Orthorhombic WMoIrPt from first principles

The starting structure is a calculated one from the Alexandria database (agm005191554).

Method
r2SCAN: meta-GGA DFT (our DFT code), gave the structure
PBEsol: plane-wave DFT (our DFT code), relaxed for itself

Computing times, on virtual CPUs of a shared AMD EPYC server
Method | k-points | One run
r2SCAN (our DFT code) | 10×10×10 | 51 s on 1 CPU
PBEsol (our DFT code) | 10×10×10 | 29 s on 1 CPU
r2SCAN+SOC (our DFT code) | 10×10×10 | 54 s on 2 CPUs
TM (VASP) | 10×10×10 | not given
HSE06 (our DFT code) | 8×8×8 | 41 s on 4 CPUs
HISS (our DFT code) | 8×8×8 | 45 s on 4 CPUs
PBEsol+DMFT (w2dynamics) | 12×12×12 | not given
One run is the wall time to compute the 4-atom cell from scratch, at fixed geometry with those k-points, plus any analysis of its bands, orbitals and charges, which differs between methods. DMFT's k-points and times are for primitive cells, which can have fewer atoms, and one run covers its bands and all the iterations of its loop.

The plasma energy is the unscreened one, from the bands' slopes on the Fermi surface, which was sampled on a fine grid of its own, and not on the k-mesh. It is not the plasmon's energy, which is shifted by transitions between bands. Among metals that have been measured, Drude fits to optical data mostly come within 10% of such values for simple and noble metals. They are up to about 40% lower for transition metals and their compounds, and lower still for strongly correlated ones. The mean over directions is a root mean square. Spin-orbit coupling can matter with Ir, Pt and W: in tests on metals with 5d elements, it lowered the plasma energy by 5% typically and 17% at most. The resistivity is only the part that phonons cause in a perfect, ordered crystal, by the Boltzmann equation with harmonic phonons and no thermal expansion. In tests, half of 74 compounds measured 1.1 to 2 times r2SCAN's value, or 1.2 to 2.1 times PBEsol's, in part from their defects. A quarter measured more, carbides often several times as much, and a few about a third less than was computed. Spin-orbit coupling is left out, and can matter with Ir or Pt or W: in tests with Ta, W, Re, Ir and Pt, leaving it out put the resistivity 4 to 36% low. The mean over directions is the inverse of the mean conductivity, and is near a polycrystal's value.

Structure
The crystal is orthorhombic (Pmmm). Its primitive cell in JSON:
{"lattice_angstrom": [[3.8542, 0.0, 0.0], [0.0, 3.8684, 0.0], [0.0, 0.0, 4.0197]], "species": ["Mo", "W", "Ir", "Pt"], "fractional": [[0.5, 0.5, 0.0], [0.0, 0.0, 0.0], [0.5, 0.0, 0.5], [0.0, 0.5, 0.5]]}

Properties
Property | Method and value
Formation energy (eV/atom) | r2SCAN gives −0.282, PBEsol gives −0.295
Volume per atom (Å³) | r2SCAN gives 14.98, PBEsol gives 14.78
Resistivity from phonons at 300 K (mean over directions), in μΩ cm | r2SCAN gives 14.1, PBEsol gives 12.8
Drude plasma energy (mean over directions), in eV | r2SCAN gives 6.21, PBEsol gives 6.24

It has no band gap in r2SCAN, and the states at the Fermi level are mainly Mo d and W d. It has none in HSE06 or HISS either. Dynamical mean-field theory (PBEsol+DMFT in w2dynamics; U = 3.2 eV and J = 0.53 eV on Mo d) describes the paramagnet at 600 K. Such results depend on U and J. The paramagnet is a Fermi liquid. It has a mass enhancement of 1.1 and no large unscreened d moment.

Stability
At 0 K, r2SCAN finds no imaginary vibration in a supercell of 192 atoms.